Computed properties of Ni12AlGeSi2 (I4/mmm)

This crystal was built from Ni6GeSi (P4/mmm) by replacing 50% of the Ge by Al in an ordered pattern.

How was it computed?
Structure relaxed by PBE in the program VASP. Relaxed separately: the machine-learned potential SevenNet-0.

Computing times, on virtual CPUs of a shared server
Method | k-points | One run
PBE (VASP) | 7×7×7 | 1.7 min on 8 CPUs
SCAN (VASP) | 7×7×7 | 6.2 min on 12 CPUs
SevenNet-0 | n/a | under 1 s on 1 CPU
One run is the wall time to compute the 16-atom cell from scratch, at fixed geometry with those k-points, plus any analysis of its bands, orbitals and charges, which differs between methods.

The density of states is a broadened average over interpolated bands, and can be 20% or more from the value at the Fermi level itself. The orbitals' densities at the program's own Fermi level add up to more than the PBE density of states. Two such values in three are over 10% too low, and some by half. The properties listed below are for a state with no moment on Ni.

Where are the atoms?
The crystal is tetragonal (I4/mmm). Its primitive cell in POSCAR format:
Ni12AlGeSi2
1.0
0 -5.0061 0
0 0 -5.0061
7.0761 -2.5031 -2.5031
Si Ni Al Ge
2 12 1 1
Direct
0.2491 0.2491 0.5018
0.7509 0.7509 0.4982
0 0.5 0
0.5 0 0
0.25 0.75 0.5
0.75 0.25 0.5
0.121 0.622 0.2571
0.622 0.121 0.2571
0.879 0.378 0.7429
0.378 0.879 0.7429
0.622 0.622 0.2571
0.121 0.121 0.2571
0.378 0.378 0.7429
0.879 0.879 0.7429
0 0 0
0.5 0.5 0

What does the calculation predict?
Property | PBE | SevenNet-0
Formation energy (eV/atom) | −0.412 | −0.412
Volume per atom (Å³) | 11.08 | 10.99
Bulk modulus (GPa) | n/a | 181
Density of states within 0.4 eV of E_F (states/eV per atom) | 0.65 | n/a

It has no band gap in PBE, and the states at the Fermi level are mainly Ni d.

What is known of its stability?
At 0 K, SevenNet-0 finds a vibration that is very soft or unstable.